Relaxed structures: CsTlHg2Sb2

In CsTlHg2Sb2, every Cs atom was replaced by Na, K or Rb. Each began in the structure of CsTlHg2Sb2, and the atoms and the lattice relaxed within its symmetry.

CsTlHg2Sb2 (P-3m1), relaxed in vdW-DF2 (VASP):
{"group": "P-3m1", "cell": {"a": 5.142, "c": 10.891}, "sites": [["Cs", "1a", 0, 0, 0], ["Hg", "2d", "1/3", "2/3", 0.2864], ["Sb", "2d", "1/3", "2/3", 0.7356], ["Tl", "1b", 0, 0, 0.5]]}

CsTlHg2Sb2 (P-3m1), relaxed in r2SCANh (VASP):
{"group": "P-3m1", "cell": {"a": 4.863, "c": 10.636}, "sites": [["Cs", "1a", 0, 0, 0], ["Hg", "2d", "1/3", "2/3", 0.2844], ["Sb", "2d", "1/3", "2/3", 0.7257], ["Tl", "1b", 0, 0, 0.5]]}

NaTlHg2Sb2 (P-3m1), relaxed in vdW-DF2 (VASP):
{"group": "P-3m1", "cell": {"a": 5.02, "c": 9.495}, "sites": [["Hg", "2d", "1/3", "2/3", 0.1852], ["Na", "1a", 0, 0, 0], ["Sb", "2d", "1/3", "2/3", 0.748], ["Tl", "1b", 0, 0, 0.5]]}

NaTlHg2Sb2 (P-3m1), relaxed in r2SCAN (VASP):
{"group": "P-3m1", "cell": {"a": 4.803, "c": 8.956}, "sites": [["Hg", "2d", "1/3", "2/3", 0.1982], ["Na", "1a", 0, 0, 0], ["Sb", "2d", "1/3", "2/3", 0.7485], ["Tl", "1b", 0, 0, 0.5]]}

KTlHg2Sb2 (P-3m1), relaxed in vdW-DF2 (VASP):
{"group": "P-3m1", "cell": {"a": 5.083, "c": 10.158}, "sites": [["Hg", "2d", "1/3", "2/3", 0.2226], ["K", "1a", 0, 0, 0], ["Sb", "2d", "1/3", "2/3", 0.7357], ["Tl", "1b", 0, 0, 0.5]]}

KTlHg2Sb2 (P-3m1), relaxed in r2SCAN (VASP):
{"group": "P-3m1", "cell": {"a": 4.847, "c": 9.798}, "sites": [["Hg", "2d", "1/3", "2/3", 0.2467], ["K", "1a", 0, 0, 0], ["Sb", "2d", "1/3", "2/3", 0.7334], ["Tl", "1b", 0, 0, 0.5]]}

KTlHg2Sb2 (P-3m1), relaxed in HSE06 (VASP):
{"group": "P-3m1", "cell": {"a": 4.837, "c": 9.929}, "sites": [["Hg", "2d", "1/3", "2/3", 0.2474], ["K", "1a", 0, 0, 0], ["Sb", "2d", "1/3", "2/3", 0.7275], ["Tl", "1b", 0, 0, 0.5]]}

RbTlHg2Sb2 (P-3m1), relaxed in vdW-DF2 (VASP):
{"group": "P-3m1", "cell": {"a": 5.116, "c": 10.509}, "sites": [["Hg", "2d", "1/3", "2/3", 0.2744], ["Rb", "1a", 0, 0, 0], ["Sb", "2d", "1/3", "2/3", 0.7461], ["Tl", "1b", 0, 0, 0.5]]}

RbTlHg2Sb2 (P-3m1), relaxed in r2SCAN (VASP):
{"group": "P-3m1", "cell": {"a": 4.866, "c": 10.195}, "sites": [["Hg", "2d", "1/3", "2/3", 0.2748], ["Rb", "1a", 0, 0, 0], ["Sb", "2d", "1/3", "2/3", 0.7345], ["Tl", "1b", 0, 0, 0.5]]}

RbTlHg2Sb2 (P-3m1), relaxed in HSE06 (VASP):
{"group": "P-3m1", "cell": {"a": 4.854, "c": 10.205}, "sites": [["Hg", "2d", "1/3", "2/3", 0.26], ["Rb", "1a", 0, 0, 0], ["Sb", "2d", "1/3", "2/3", 0.7188], ["Tl", "1b", 0, 0, 0.5]]}

RbTlHg2Sb2 (P-3m1), relaxed in r2SCANh (VASP):
{"group": "P-3m1", "cell": {"a": 4.848, "c": 10.244}, "sites": [["Hg", "2d", "1/3", "2/3", 0.2707], ["Rb", "1a", 0, 0, 0], ["Sb", "2d", "1/3", "2/3", 0.7341], ["Tl", "1b", 0, 0, 0.5]]}

RbTlHg2Sb2 (P-3m1), held on the lattice of CsTlHg2Sb2, relaxed in PBEsol (VASP):
{"group": "P-3m1", "cell": {"a": 4.859, "c": 10.087}, "sites": [["Hg", "2d", "1/3", "2/3", 0.2856], ["Rb", "1a", 0, 0, 0], ["Sb", "2d", "1/3", "2/3", 0.7286], ["Tl", "1b", 0, 0, 0.5]]}

RbTlHg2Sb2 (P-3m1), held on the lattice of CsTlHg2Sb2, relaxed in vdW-DF2 (VASP):
{"group": "P-3m1", "cell": {"a": 5.142, "c": 10.894}, "sites": [["Hg", "2d", "1/3", "2/3", 0.274], ["Rb", "1a", 0, 0, 0], ["Sb", "2d", "1/3", "2/3", 0.7454], ["Tl", "1b", 0, 0, 0.5]]}

RbTlHg2Sb2 (P-3m1), held on the lattice of CsTlHg2Sb2, relaxed in r2SCAN (VASP):
{"group": "P-3m1", "cell": {"a": 4.882, "c": 10.577}, "sites": [["Hg", "2d", "1/3", "2/3", 0.2744], ["Rb", "1a", 0, 0, 0], ["Sb", "2d", "1/3", "2/3", 0.7343], ["Tl", "1b", 0, 0, 0.5]]}

RbTlHg2Sb2 (P-3m1), held on the lattice of CsTlHg2Sb2, relaxed in r2SCANh (VASP):
{"group": "P-3m1", "cell": {"a": 4.863, "c": 10.633}, "sites": [["Hg", "2d", "1/3", "2/3", 0.2705], ["Rb", "1a", 0, 0, 0], ["Sb", "2d", "1/3", "2/3", 0.7347], ["Tl", "1b", 0, 0, 0.5]]}
